Crystal record: MoGaOCl4 (C2)

This crystal was built from MoTlOCl4 (C2) by replacing Tl by Ga.

Method
The DFT code relaxed the cell in r2SCAN+rVV10, with the DFT code's soft PAW datasets, plane waves to 500 eV, Gaussian smearing of 0.1 eV. That geometry also served for the hybrid HSE06. A copy was also relaxed with rVV10.

Computing times, on virtual CPUs of a shared AMD EPYC server
Method | k-points | One run
r2SCAN+rVV10 | 11×11×6 | 4 min on 2 CPUs
rVV10 | 11×11×6 | 3.8 min on 2 CPUs
r2SCAN | 11×11×6 | 2.6 min on 2 CPUs
HSE06 | 10×10×6 | 2.6 min on 16 CPUs
PBEsol+DMFT (w2dynamics) | 10×10×6 | not given
One run is the wall time to compute the 7-atom cell from scratch, at fixed geometry with those k-points, plus any analysis of its bands, orbitals and charges, which differs between methods. DMFT's k-points and times are for primitive cells, which can have fewer atoms, and one run covers its bands and all the iterations of its loop.

Bulk MoGaOCl4 was computed with parallel spins. At its relaxed geometry under rVV10, the lower of two antiparallel starts ends within 15 meV per magnetic atom, so the true order is left open.

Structure
The crystal is monoclinic (C2). Its primitive cell in POSCAR format:
MoGaOCl4
1.0
-1.9981 -1.8719 5.661
1.9981 -1.8719 5.661
0 6.9995 0.0436
O Cl Mo Ga
1 4 1 1
Direct
0.987 0.013 0.5
0.6071 0.6732 0.3309
0.3268 0.3929 0.6691
0.6096 0.6832 0.8104
0.3168 0.3904 0.1896
0.5636 0.4364 0.5
0.1026 0.8974 0

Properties
Band gap (eV): r2SCAN+rVV10 gives 0.55, HSE06 gives 1.41, rVV10 gives 0.33
Formation energy (eV/atom): r2SCAN+rVV10 gives −1.285, rVV10 gives −1.302
Spin moment per atom (μB): r2SCAN+rVV10 gives 0.14, HSE06 gives 0.14, rVV10 gives 0.14
Volume per atom (Å³): r2SCAN+rVV10 gives 22.67, rVV10 gives 22.94
Harmonic-mean hole mass (m_e): r2SCAN+rVV10 gives 1.09, HSE06 gives 1.06, rVV10 gives 1.14

In r2SCAN+rVV10 the valence edge is mainly Cl p and Mo d; the conduction edge is mainly Mo d and Cl p. Dynamical mean-field theory (PBEsol+DMFT in w2dynamics; U = 3.7 eV and J = 0.53 eV on Mo d; a static U of 4 eV on Cl p and 8 eV on O p) describes the paramagnet at 600 K. Such results depend on U and J, and a gap is typically 0.6 eV off. The paramagnet is an insulator, whose states are 56% Mo d just below the gap and 69% just above. It has a gap of about 0.4 eV and unscreened d moments of up to 0.9 μB.